Relaxed structures: TiV2MoN4

One point defect at a time was put into TiV2MoN4: N vacancy (next to 3 Mo and 3 V); Ti vacancy; Mo vacancy. The perfect cell has 32 atoms. Its lattice was held, and the atoms relaxed.

A neutral N vacancy (next to 3 Mo and 3 V) in TiV2MoN4 (P3m1), 32-atom cell, relaxed in r2SCAN:
{"group": "P3m1", "cell": {"a": 5.615, "c": 10.783}, "sites": [["Mo", "1c", "2/3", "1/3", 0.2522], ["Mo", "3d", 0.167, 0.334, 0.2525], ["N", "1a", 0, 0, 0.128], ["N", "1b", "1/3", "2/3", 0.6269], ["N", "1b", "1/3", "2/3", 0.8679], ["N", "3d", 0.0018, 0.5009, 0.3827], ["N", "3d", 0.3327, 0.1663, 0.6249], ["N", "3d", 0.3328, 0.1664, 0.8666], ["N", "3d", 0.501, 0.0019, 0.1218], ["Ti", "1c", "2/3", "1/3", 0.9933], ["Ti", "3d", 0.1677, 0.3353, 0.9946], ["V", "1c", "2/3", "1/3", 0.506], ["V", "1c", "2/3", "1/3", 0.747], ["V", "3d", 0.1652, 0.3303, 0.7477], ["V", "3d", 0.1749, 0.3498, 0.508]]}

A neutral N vacancy (next to 3 Mo and 3 V) in TiV2MoN4 (P3m1), 32-atom cell, relaxed in PBEsol:
{"group": "P3m1", "cell": {"a": 5.57, "c": 10.756}, "sites": [["Mo", "1c", "2/3", "1/3", 0.2523], ["Mo", "3d", 0.1671, 0.3342, 0.2523], ["N", "1a", 0, 0, 0.1287], ["N", "1b", "1/3", "2/3", 0.6269], ["N", "1b", "1/3", "2/3", 0.8665], ["N", "3d", 0.002, 0.501, 0.3825], ["N", "3d", 0.3324, 0.1662, 0.6254], ["N", "3d", 0.3329, 0.1665, 0.8655], ["N", "3d", 0.5005, 0.001, 0.1231], ["Ti", "1c", "2/3", "1/3", 0.9932], ["Ti", "3d", 0.1675, 0.3351, 0.9944], ["V", "1c", "2/3", "1/3", 0.5058], ["V", "1c", "2/3", "1/3", 0.747], ["V", "3d", 0.1654, 0.3307, 0.7477], ["V", "3d", 0.1742, 0.3483, 0.5081]]}

A neutral Ti vacancy in TiV2MoN4 (P3m1), 32-atom cell, relaxed in r2SCAN:
{"group": "P3m1", "cell": {"a": 5.615, "c": 10.783}, "sites": [["Mo", "1a", 0, 0, 0.2453], ["Mo", "3d", 0.5004, 0.0009, 0.252], ["N", "1b", "1/3", "2/3", 0.1231], ["N", "1b", "1/3", "2/3", 0.3794], ["N", "1c", "2/3", "1/3", 0.6287], ["N", "1c", "2/3", "1/3", 0.8698], ["N", "3d", 0.1653, 0.3306, 0.6267], ["N", "3d", 0.1727, 0.3454, 0.8667], ["N", "3d", 0.3314, 0.1657, 0.3797], ["N", "3d", 0.3414, 0.1707, 0.1277], ["Ti", "3d", 0.0041, 0.502, 0.9908], ["V", "1a", 0, 0, 0.5075], ["V", "1a", 0, 0, 0.7573], ["V", "3d", 0.0051, 0.5026, 0.7483], ["V", "3d", 0.5083, 0.0165, 0.5065]]}

A neutral Ti vacancy in TiV2MoN4 (P3m1), 32-atom cell, relaxed in PBEsol:
{"group": "P3m1", "cell": {"a": 5.57, "c": 10.756}, "sites": [["Mo", "1a", 0, 0, 0.2462], ["Mo", "3d", 0.5006, 0.0012, 0.252], ["N", "1b", "1/3", "2/3", 0.1238], ["N", "1b", "1/3", "2/3", 0.3803], ["N", "1c", "2/3", "1/3", 0.6265], ["N", "1c", "2/3", "1/3", 0.8675], ["N", "3d", 0.1658, 0.3316, 0.628], ["N", "3d", 0.1723, 0.3446, 0.8661], ["N", "3d", 0.3322, 0.1661, 0.3796], ["N", "3d", 0.3406, 0.1703, 0.1275], ["Ti", "3d", 0.0033, 0.5017, 0.9912], ["V", "1a", 0, 0, 0.5069], ["V", "1a", 0, 0, 0.7563], ["V", "3d", 0.0031, 0.5015, 0.7486], ["V", "3d", 0.5014, 0.0029, 0.5066]]}

A neutral Mo vacancy in TiV2MoN4 (P3m1), 32-atom cell, relaxed in r2SCAN:
{"group": "P3m1", "cell": {"a": 5.615, "c": 10.783}, "sites": [["Mo", "3d", 0.5016, 0.0032, 0.2525], ["N", "1b", "1/3", "2/3", 0.1271], ["N", "1b", "1/3", "2/3", 0.3789], ["N", "1c", "2/3", "1/3", 0.6282], ["N", "1c", "2/3", "1/3", 0.8687], ["N", "3d", 0.1656, 0.3313, 0.6263], ["N", "3d", 0.166, 0.3319, 0.869], ["N", "3d", 0.3398, 0.1699, 0.3852], ["N", "3d", 0.3483, 0.1742, 0.1157], ["Ti", "1a", 0, 0, 0.0155], ["Ti", "3d", 0.5014, 0.0028, 0.9945], ["V", "1a", 0, 0, 0.4938], ["V", "1a", 0, 0, 0.7486], ["V", "3d", 0.0032, 0.5016, 0.7475], ["V", "3d", 0.5077, 0.0155, 0.5046]]}

A neutral Mo vacancy in TiV2MoN4 (P3m1), 32-atom cell, relaxed in PBEsol:
{"group": "P3m1", "cell": {"a": 5.57, "c": 10.756}, "sites": [["Mo", "3d", 0.5019, 0.0039, 0.2521], ["N", "1b", "1/3", "2/3", 0.1282], ["N", "1b", "1/3", "2/3", 0.3785], ["N", "1c", "2/3", "1/3", 0.6277], ["N", "1c", "2/3", "1/3", 0.8674], ["N", "3d", 0.1658, 0.3315, 0.8677], ["N", "3d", 0.166, 0.332, 0.6269], ["N", "3d", 0.3406, 0.1703, 0.385], ["N", "3d", 0.3488, 0.1744, 0.1183], ["Ti", "1a", 0, 0, 0.0127], ["Ti", "3d", 0.5012, 0.0024, 0.9949], ["V", "1a", 0, 0, 0.4936], ["V", "1a", 0, 0, 0.7482], ["V", "3d", 0.0021, 0.5011, 0.7475], ["V", "3d", 0.5043, 0.0085, 0.5044]]}
